Relaxed structures: Ge2Si3

One point defect at a time was put into Ge2Si3: Si vacancy (site 3 of 3); Ge vacancy (next to 1 Ge and 3 Si); Cu interstitial. The perfect cell has 30 atoms. Its lattice was held, and the atoms relaxed.

Ge2Si3 (P-1), relaxed in PBEsol (GPAW):
{"group": "P-1", "cell": {"a": 3.914, "b": 5.529, "c": 10.348, "alpha": 105.45, "beta": 100.9, "gamma": 90.0}, "sites": [["Ge", "2i", 0.249, 0.3675, 0.4982], ["Ge", "2i", 0.4488, 0.5783, 0.8977], ["Si", "2i", 0.0499, 0.1683, 0.0999], ["Si", "2i", 0.1481, 0.0182, 0.2958], ["Si", "2i", 0.3501, 0.2205, 0.7002]]}

A neutral Si vacancy (site 3 of 3) in Ge2Si3 (P-1), 30-atom cell, relaxed in PBEsol (GPAW):
29
Lattice="-1.5069 3.9139 5.3194 1.5069 7.8278 -5.3194 -8.6582 -1.957 -5.3176" pbc="T T T"
Ge -7.237 4.159 -6.853
Ge -7.249 7.589 -6.847
Ge -3.384 7.817 -6.039
Si -7.536 1.992 -5.71
Si 0.369 7.829 -4.942
Ge -3.813 1.963 -4.615
Ge -3.961 5.872 -4.626
Si -6.434 5.89 -3.981
Si -6.12 1.943 -3.829
Si -6.111 9.779 -3.83
Ge 0.07 5.81 -3.644
Si -2.219 1.983 -2.814
Si -2.259 5.858 -2.818
Si -2.256 9.777 -2.773
Si -6.434 3.937 -2.581
Si -6.5 -0.032 -2.505
Si -6.476 7.834 -2.518
Ge -8.66 3.882 -1.699
Si -2.58 0.013 -1.491
Si -2.576 3.917 -1.479
Si -2.384 7.819 -1.414
Ge -4.871 3.923 -0.72
Ge -4.796 7.827 -0.711
Si -9.075 1.883 -0.368
Si -0.49 7.842 0.275
Si -1.094 3.927 0.376
Ge -5.33 1.95 0.698
Ge -1.431 5.957 1.627
Ge -1.497 1.958 1.749

A neutral Ge vacancy (next to 1 Ge and 3 Si) in Ge2Si3 (P-1), 30-atom cell, relaxed in PBEsol (GPAW):
29
Lattice="-1.5069 3.9139 5.3194 1.5069 7.8278 -5.3194 -8.6582 -1.957 -5.3176" pbc="T T T"
Ge -7.593 3.933 -7.178
Ge -7.123 7.784 -7.056
Ge -3.319 7.79 -6.062
Si -7.574 1.991 -5.679
Si -7.592 5.893 -5.656
Si 0.362 7.471 -4.919
Ge -3.779 1.976 -4.594
Ge -3.603 5.885 -4.515
Si -6.092 9.748 -3.898
Si -6.068 1.979 -3.843
Si -6.022 5.886 -3.825
Si -2.262 9.745 -2.811
Si -2.216 1.981 -2.744
Si -1.834 5.891 -2.665
Si -6.386 -0.029 -2.596
Si -6.603 7.836 -2.557
Si -6.403 3.929 -2.529
Ge -8.687 3.938 -1.692
Si -2.528 -0.043 -1.496
Si -2.532 3.943 -1.45
Si -2.555 7.845 -1.439
Ge -4.85 3.941 -0.696
Ge -4.918 7.842 -0.718
Si -9.102 1.906 -0.404
Si -1.123 3.882 0.43
Si -1.152 8.246 0.477
Ge -5.291 1.924 0.649
Ge -1.515 1.765 1.665
Ge -1.5 6.024 1.657

A neutral Cu interstitial in Ge2Si3 (P-1), 30-atom cell, relaxed in PBEsol (GPAW):
31
Lattice="-1.5069 3.9139 5.3194 1.5069 7.8278 -5.3194 -8.6582 -1.957 -5.3176" pbc="T T T"
Ge -7.153 3.882 -7.037
Ge -7.156 7.854 -7.013
Cu -5.324 5.865 -6.606
Ge -3.348 7.851 -6.007
Si -7.549 1.951 -5.678
Si -7.584 5.859 -5.681
Si 0.389 7.839 -4.955
Ge -3.782 1.951 -4.614
Ge -3.742 5.866 -4.592
Si -6.065 2.001 -3.862
Si -6.065 5.822 -3.877
Si -6.068 9.792 -3.823
Ge -0.01 5.874 -3.641
Si -2.263 1.957 -2.758
Si -2.266 9.792 -2.759
Si -2.23 5.864 -2.724
Si -6.383 0.055 -2.571
Si -6.377 7.776 -2.583
Si -6.395 3.916 -2.54
Ge -8.642 3.913 -1.69
Si -2.58 0.005 -1.472
Si -2.586 3.906 -1.46
Si -2.583 7.833 -1.487
Ge -4.867 3.912 -0.69
Ge -4.849 7.803 -0.7
Si -9.044 1.974 -0.336
Si -1.12 3.918 0.371
Si -1.154 7.817 0.369
Ge -5.301 1.967 0.718
Ge -1.53 1.964 1.698
Ge -1.524 5.866 1.714
